HfZrMo2S8 (Pm)

HfZrMo2S8 was derived from ZrMoS4 (R3m; itself made from MoS2 by substitution) by replacing 50% of the Zr by Hf in an ordered pattern.

VASP relaxed the cell in r2SCAN+D3(BJ), with PBE PAW potentials (S, Zr_sv, Mo_sv, Hf_pv), a 450 eV cutoff, Gaussian smearing of 0.1 eV. That geometry also served for LDA (GPAW). A copy was also relaxed with PBE+D3(BJ) (VASP).

Computing times, on virtual CPUs of a shared server
Method | k-points | One run
r2SCAN+D3(BJ) (VASP) | 10×6×3 | not given
r2SCAN+D3(BJ) (GPAW) | 10×6×3 | 4.7 min on 8 CPUs
PBE+D3(BJ) (VASP) | 10×6×3 | not given
r2SCAN+rVV10 (VASP) | 10×6×3 | not given
One run is the wall time to compute the 12-atom cell from scratch, at fixed geometry with those k-points, plus any analysis of its bands, orbitals and charges, which differs between methods.

The density of states is a broadened average over interpolated bands, and can be 20% or more from the value at the Fermi level itself. The orbitals' densities at the program's own Fermi level add up to more than the r2SCAN+D3(BJ) density of states. Two such values in three are over 10% too low, and some by half. The formation energy's elemental references include the S8 molecule.

The crystal is monoclinic (Pm). Its primitive cell in POSCAR format:
HfZrMo2S8
1.0
1.6759 2.9028 0
5.0308 -2.9045 -0.0005
1.6777 -0.9686 -12.1888
S Hf Zr Mo
8 1 1 2
Direct
0.5 0.7867 0.1312
0 0.2926 0.1302
0 0.3803 0.8676
0.5 0.8748 0.8665
0.5 0.2921 0.6234
0 0.7922 0.6233
0.5 0.3742 0.3777
0 0.8741 0.3776
0.5 0.501 0.9988
0 0.0001 0.9986
0 0.4999 0.5005
0.5 0.9999 0.5004

Property | r2SCAN+D3(BJ) | PBE+D3(BJ) | LDA
Formation energy (eV/atom) | −1.264 | −1.161 | n/a
Volume per atom (Å³) | 19.78 | 19.04 | n/a
Density of states within 0.4 eV of E_F (states/eV per atom) | 0.15 | 0.19 | 0.19

It has no band gap in r2SCAN+D3(BJ), and the states at the Fermi level are mainly Mo d and S p. The tight-binding model GFN1-xTB disagrees on the band gap, giving 0.43 eV.